Relaxed structures: BiNiO3

In BiNiO3, every Ni atom was replaced by Mn or Co. Each began in the structure of BiNiO3, and the atoms and the lattice relaxed within its symmetry.

BiCoO3 (R3c), relaxed in PBEsol (VASP):
{"group": "R3c", "cell": {"a": 5.406, "c": 12.864}, "sites": [["Bi", "6a", 0, 0, 0.4839], ["Co", "6a", 0, 0, 0.2198], ["O", "18b", 0.1073, 0.3517, 0.2911]]}

BiMnO3 (R3c), held on the lattice of BiNiO3, spin-polarized, relaxed in PBEsol (VASP):
{"group": "R3c", "cell": {"a": 5.424, "c": 13.074}, "sites": [["Bi", "6a", 0, 0, 0.484], ["Mn", "6a", 0, 0, 0.2171], ["O", "18b", 0.1058, 0.3455, 0.292]]}
